Relaxed structures: MgCdZn2O4

Biaxial strain was applied to MgCdZn2O4 in the (001) plane. Positive strain is tensile. Indices refer to the conventional cell of the ordered crystal (Cm). The atoms and the rest of the lattice relaxed, so that the only stress is the imposed one.

MgCdZn2O4 (Cm), -2% biaxial strain in the (001) plane, relaxed in PBE (Quantum ESPRESSO):
{"group": "Cm", "cell": {"a": 12.021, "b": 3.304, "c": 5.907, "beta": 116.49}, "sites": [["Cd", "2a", 0.4965, 0, 0.1739], ["Mg", "2a", 0.259, 0, 0.5896], ["O", "2a", 0.0567, 0.5, 0.8735], ["O", "2a", 0.0775, 0, 0.433], ["O", "2a", 0.2941, 0, 0.9567], ["O", "2a", 0.3115, 0.5, 0.4674], ["Zn", "2a", 0.0009, 0, 0.6635], ["Zn", "2a", 0.2433, 0.5, 0.0817]]}

MgCdZn2O4 (Cm), -1% biaxial strain in the (001) plane, relaxed in PBE (Quantum ESPRESSO):
{"group": "Cm", "cell": {"a": 12.144, "b": 3.338, "c": 5.872, "beta": 117.03}, "sites": [["Cd", "2a", 0.4968, 0, 0.1726], ["Mg", "2a", 0.2582, 0, 0.5888], ["O", "2a", 0.0575, 0.5, 0.8721], ["O", "2a", 0.077, 0, 0.4319], ["O", "2a", 0.2945, 0, 0.9599], ["O", "2a", 0.3113, 0.5, 0.4708], ["Zn", "2a", 0.0004, 0, 0.6626], ["Zn", "2a", 0.2436, 0.5, 0.0808]]}

MgCdZn2O4 (Cm), +1% biaxial strain in the (001) plane, relaxed in PBE (Quantum ESPRESSO):
{"group": "Cm", "cell": {"a": 12.35, "b": 3.405, "c": 5.8, "beta": 117.79}, "sites": [["Cd", "2a", 0.497, 0, 0.824], ["Mg", "2a", 0.2567, 0, 0.9265], ["O", "2a", 0.0588, 0.5, 0.2481], ["O", "2a", 0.0764, 0, 0.7234], ["O", "2a", 0.2954, 0, 0.6245], ["O", "2a", 0.3114, 0.5, 0.1451], ["Zn", "2a", 0.244, 0.5, 0.4093], ["Zn", "2a", 0.4998, 0.5, 0.3384]]}

MgCdZn2O4 (Cm), +2% biaxial strain in the (001) plane, relaxed in PBE (Quantum ESPRESSO):
{"group": "Cm", "cell": {"a": 12.284, "b": 3.439, "c": 5.764, "beta": 116.7}, "sites": [["Cd", "2a", 0.497, 0, 0.8251], ["Mg", "2a", 0.256, 0, 0.9262], ["O", "2a", 0.0593, 0.5, 0.2504], ["O", "2a", 0.0761, 0, 0.7241], ["O", "2a", 0.2958, 0, 0.6222], ["O", "2a", 0.3115, 0.5, 0.142], ["Zn", "2a", 0.2442, 0.5, 0.4107], ["Zn", "2a", 0.4995, 0.5, 0.3386]]}

MgCdZn2O4 (Cm), +2% biaxial strain in the (001) plane, other dimensions held, relaxed in PBE (Quantum ESPRESSO):
{"group": "Cm", "cell": {"a": 12.491, "b": 3.439, "c": 5.862, "beta": 117.87}, "sites": [["Cd", "2a", 0.4973, 0, 0.8246], ["Mg", "2a", 0.2559, 0, 0.9251], ["O", "2a", 0.0592, 0.5, 0.2482], ["O", "2a", 0.0755, 0, 0.7226], ["O", "2a", 0.2959, 0, 0.6254], ["O", "2a", 0.3113, 0.5, 0.145], ["Zn", "2a", 0, 0, 0.3385], ["Zn", "2a", 0.2443, 0.5, 0.4099]]}
